Relaxed structures: InBSb2

A uniaxial stress strained InBSb2 along [001]. Positive strain is tensile. Indices refer to the conventional cell of the ordered crystal (P-4m2). The atoms and the rest of the lattice relaxed, so that the only stress is the imposed one.

InBSb2 (P-4m2), -1.5% uniaxial strain along [001], relaxed in r2SCAN (VASP):
{"group": "P-4m2", "cell": {"a": 4.116, "c": 6.098}, "sites": [["B", "1a", 0, 0, 0], ["In", "1c", 0.5, 0.5, 0.5], ["Sb", "2g", 0, 0.5, 0.2003]]}

InBSb2 (P-4m2), -1.5% uniaxial strain along [001], relaxed in PBEsol (VASP):
{"group": "P-4m2", "cell": {"a": 4.081, "c": 6.077}, "sites": [["B", "1a", 0, 0, 0], ["In", "1c", 0.5, 0.5, 0.5], ["Sb", "2g", 0, 0.5, 0.1982]]}

InBSb2 (P-4m2), +1.5% uniaxial strain along [001], relaxed in r2SCAN (VASP):
{"group": "P-4m2", "cell": {"a": 4.076, "c": 6.284}, "sites": [["B", "1a", 0, 0, 0], ["In", "1c", 0.5, 0.5, 0.5], ["Sb", "2g", 0, 0.5, 0.2001]]}

InBSb2 (P-4m2), +1.5% uniaxial strain along [001], relaxed in PBEsol (VASP):
{"group": "P-4m2", "cell": {"a": 4.038, "c": 6.262}, "sites": [["B", "1a", 0, 0, 0], ["In", "1c", 0.5, 0.5, 0.5], ["Sb", "2g", 0, 0.5, 0.1978]]}

InBSb2 (P-4m2), +3% uniaxial strain along [001], relaxed in r2SCAN (VASP):
{"group": "P-4m2", "cell": {"a": 4.059, "c": 6.377}, "sites": [["B", "1a", 0, 0, 0], ["In", "1c", 0.5, 0.5, 0.5], ["Sb", "2g", 0, 0.5, 0.1998]]}

InBSb2 (P-4m2), +3% uniaxial strain along [001], relaxed in PBEsol (VASP):
{"group": "P-4m2", "cell": {"a": 4.016, "c": 6.354}, "sites": [["B", "1a", 0, 0, 0], ["In", "1c", 0.5, 0.5, 0.5], ["Sb", "2g", 0, 0.5, 0.1971]]}

InBSb2 (P-4m2), +3% uniaxial strain along [001], other dimensions held, relaxed in r2SCAN (VASP):
{"group": "P-4m2", "cell": {"a": 4.095, "c": 6.377}, "sites": [["B", "1a", 0, 0, 0], ["In", "1c", 0.5, 0.5, 0.5], ["Sb", "2g", 0, 0.5, 0.2003]]}

InBSb2 (P-4m2), +3% uniaxial strain along [001], other dimensions held, relaxed in PBEsol (VASP):
{"group": "P-4m2", "cell": {"a": 4.059, "c": 6.354}, "sites": [["B", "1a", 0, 0, 0], ["In", "1c", 0.5, 0.5, 0.5], ["Sb", "2g", 0, 0.5, 0.1977]]}
